Crystal record: CoRh6Ag (P4/mmm)

CoRh6Ag was modelled from FeRh6Pt (P4/mmm) by replacing Fe by Co, then replacing Pt by Ag.

How was it computed?
PBEsol: plane-wave DFT, gave the structure
HSE06: hybrid DFT, at the PBEsol geometry
PET-OMat-S: machine-learned potential, relaxed for itself

Computing times, on virtual CPUs of a shared AMD EPYC server
Method | k-points | One run
PBEsol | 6×6×6 | 2.5 min on 1 CPU
r2SCAN | 6×6×6 | 71 s on 2 CPUs
HSE06 | 6×6×6 | 2.5 min on 16 CPUs
HISS | 6×6×6 | 2 min on 16 CPUs
PET-OMat-S | n/a | under 1 s on 1 CPU
PBEsol+DMFT (w2dynamics) | 12×8×8 | not given
One run is the wall time to compute the 16-atom cell from scratch, at fixed geometry with those k-points, plus any analysis of its bands, orbitals and charges, which differs between methods. DMFT's k-points and times are for primitive cells, which can have fewer atoms, and one run covers its bands and all the iterations of its loop.

HSE06 tends to make a metal's bands too wide and its moments too large, so a GGA is often nearer to measurement. The density of states is a broadened average over interpolated bands, and can be 20% or more from the value at the Fermi level itself. Bulk CoRh6Ag was computed with one antiparallel order, which can lower its symmetry. At its relaxed geometry under PBEsol, the parallel order ends about 50 meV per magnetic atom lower, so the moment, gap and stability given are not the ground state's.

What does the calculation predict?
Formation energy (eV/atom): PBEsol gives 0.175, PET-OMat-S gives 0.159
Volume per atom (Å³): PBEsol gives 13.56, PET-OMat-S gives 14.17
Bulk modulus (GPa): PBEsol gives 250, PET-OMat-S gives 195
Density of states within 0.4 eV of E_F (states/eV per atom): PBEsol gives 1.48, HSE06 gives 0.81

It has no band gap in PBEsol, and the states at the Fermi level are mainly Rh d. It has none in HSE06 or HISS either. Dynamical mean-field theory (PBEsol+DMFT in w2dynamics; U = 7.3 eV and J = 0.88 eV on Co d; U = 4.5 eV and J = 0.67 eV on Rh d) describes the paramagnet at 600 K. Such results depend on U and J. The paramagnet is a metal whose quasiparticles are damped, so its mass enhancement is rough. It has a mass enhancement of 1.7 and unscreened d moments of up to 1.2 μB.

What is known of its stability?
At 0 K, PBEsol finds no imaginary vibration at the zone centre. In PBEsol it is unstable against its elements.

Where are the atoms?
The crystal is tetragonal (P4/mmm). Its 16-atom cell in POSCAR format:
CoRh6Ag
1.0
-5.3822 0 -3.7458
0 -5.3822 3.7458
-5.3822 0 3.7458
Co Rh Ag
2 12 2
Direct
0 0 0
0.5 0 0.5
0.75 0.5 0.25
0.75 0 0.75
0.5099 0.7599 0.25
0.9901 0.2401 0.25
0.25 0.7599 0.9901
0.25 0.2401 0.5099
0.25 0.5 0.75
0.25 0 0.25
0.0099 0.7599 0.75
0.4901 0.2401 0.75
0.75 0.7599 0.4901
0.75 0.2401 0.0099
0.5 0.5 0
0 0.5 0.5